Relaxed structures: Y2GaAlC

In Y2GaAlC, every Ga atom was replaced by Si, Zn or Sn. Each began in the structure of Y2GaAlC, and the atoms and the lattice relaxed within its symmetry.

Y2GaAlC (P4/mmm), relaxed in PBEsol (our DFT code):
{"group": "P4/mmm", "cell": {"a": 4.905, "c": 3.903}, "sites": [["Al", "1c", 0.5, 0.5, 0], ["C", "1d", 0.5, 0.5, 0.5], ["Ga", "1a", 0, 0, 0], ["Y", "2e", 0, 0.5, 0.5]]}

Y2GaAlC (P4/mmm), relaxed in vdW-DF2 (VASP):
{"group": "P4/mmm", "cell": {"a": 5.094, "c": 3.925}, "sites": [["Al", "1c", 0.5, 0.5, 0], ["C", "1d", 0.5, 0.5, 0.5], ["Ga", "1a", 0, 0, 0], ["Y", "2e", 0, 0.5, 0.5]]}

Y2GaAlC (P4/mmm), relaxed in HSE06 (our DFT code):
{"group": "P4/mmm", "cell": {"a": 4.954, "c": 3.909}, "sites": [["Al", "1c", 0.5, 0.5, 0], ["C", "1d", 0.5, 0.5, 0.5], ["Ga", "1a", 0, 0, 0], ["Y", "2e", 0, 0.5, 0.5]]}

Y2SiAlC (P4/mmm), unstable to distortion according to a learned potential, relaxed in PBEsol (our DFT code):
{"group": "P4/mmm", "cell": {"a": 4.853, "c": 3.91}, "sites": [["Al", "1c", 0.5, 0.5, 0], ["C", "1d", 0.5, 0.5, 0.5], ["Si", "1a", 0, 0, 0], ["Y", "2e", 0, 0.5, 0.5]]}

Y2SiAlC (P4/mmm), unstable to distortion according to a learned potential, relaxed in vdW-DF2 (VASP):
{"group": "P4/mmm", "cell": {"a": 5.018, "c": 3.964}, "sites": [["Al", "1c", 0.5, 0.5, 0], ["C", "1d", 0.5, 0.5, 0.5], ["Si", "1a", 0, 0, 0], ["Y", "2e", 0, 0.5, 0.5]]}

Y2SiAlC (P4/mmm), unstable to distortion according to a learned potential, relaxed in HSE06 (our DFT code):
{"group": "P4/mmm", "cell": {"a": 4.893, "c": 3.925}, "sites": [["Al", "1c", 0.5, 0.5, 0], ["C", "1d", 0.5, 0.5, 0.5], ["Si", "1a", 0, 0, 0], ["Y", "2e", 0, 0.5, 0.5]]}

Y2ZnAlC (P4/mmm), unstable to distortion according to a learned potential, relaxed in PBEsol (our DFT code):
{"group": "P4/mmm", "cell": {"a": 4.909, "c": 3.91}, "sites": [["Al", "1c", 0.5, 0.5, 0], ["C", "1d", 0.5, 0.5, 0.5], ["Y", "2e", 0, 0.5, 0.5], ["Zn", "1a", 0, 0, 0]]}

Y2ZnAlC (P4/mmm), unstable to distortion according to a learned potential, relaxed in vdW-DF2 (VASP):
{"group": "P4/mmm", "cell": {"a": 5.077, "c": 3.956}, "sites": [["Al", "1c", 0.5, 0.5, 0], ["C", "1d", 0.5, 0.5, 0.5], ["Y", "2e", 0, 0.5, 0.5], ["Zn", "1a", 0, 0, 0]]}

Y2ZnAlC (P4/mmm), unstable to distortion according to a learned potential, relaxed in HSE06 (our DFT code):
{"group": "P4/mmm", "cell": {"a": 4.965, "c": 3.932}, "sites": [["Al", "1c", 0.5, 0.5, 0], ["C", "1d", 0.5, 0.5, 0.5], ["Y", "2e", 0, 0.5, 0.5], ["Zn", "1a", 0, 0, 0]]}

Y2SnAlC (P4/mmm), unstable to distortion according to a learned potential, relaxed in PBEsol (our DFT code):
{"group": "P4/mmm", "cell": {"a": 4.954, "c": 4.019}, "sites": [["Al", "1c", 0.5, 0.5, 0], ["C", "1d", 0.5, 0.5, 0.5], ["Sn", "1a", 0, 0, 0], ["Y", "2e", 0, 0.5, 0.5]]}

Y2SnAlC (P4/mmm), unstable to distortion according to a learned potential, relaxed in vdW-DF2 (VASP):
{"group": "P4/mmm", "cell": {"a": 5.141, "c": 4.083}, "sites": [["Al", "1c", 0.5, 0.5, 0], ["C", "1d", 0.5, 0.5, 0.5], ["Sn", "1a", 0, 0, 0], ["Y", "2e", 0, 0.5, 0.5]]}

Y2SnAlC (P4/mmm), unstable to distortion according to a learned potential, relaxed in HSE06 (our DFT code):
{"group": "P4/mmm", "cell": {"a": 4.999, "c": 4.036}, "sites": [["Al", "1c", 0.5, 0.5, 0], ["C", "1d", 0.5, 0.5, 0.5], ["Sn", "1a", 0, 0, 0], ["Y", "2e", 0, 0.5, 0.5]]}

Y2SiAlC (P4/mmm), held on the lattice of Y2GaAlC, relaxed in r2SCAN (our DFT code):
{"group": "P4/mmm", "cell": {"a": 4.97, "c": 3.902}, "sites": [["Al", "1c", 0.5, 0.5, 0], ["C", "1d", 0.5, 0.5, 0.5], ["Si", "1a", 0, 0, 0], ["Y", "2e", 0, 0.5, 0.5]]}

Y2SiAlC (P4/mmm), held on the lattice of Y2GaAlC, relaxed in PBEsol (our DFT code):
{"group": "P4/mmm", "cell": {"a": 4.905, "c": 3.903}, "sites": [["Al", "1c", 0.5, 0.5, 0], ["C", "1d", 0.5, 0.5, 0.5], ["Si", "1a", 0, 0, 0], ["Y", "2e", 0, 0.5, 0.5]]}

Y2SiAlC (P4/mmm), held on the lattice of Y2GaAlC, relaxed in vdW-DF2 (VASP):
{"group": "P4/mmm", "cell": {"a": 5.094, "c": 3.925}, "sites": [["Al", "1c", 0.5, 0.5, 0], ["C", "1d", 0.5, 0.5, 0.5], ["Si", "1a", 0, 0, 0], ["Y", "2e", 0, 0.5, 0.5]]}

Y2SiAlC (P4/mmm), held on the lattice of Y2GaAlC, relaxed in HSE06 (our DFT code):
{"group": "P4/mmm", "cell": {"a": 4.954, "c": 3.909}, "sites": [["Al", "1c", 0.5, 0.5, 0], ["C", "1d", 0.5, 0.5, 0.5], ["Si", "1a", 0, 0, 0], ["Y", "2e", 0, 0.5, 0.5]]}
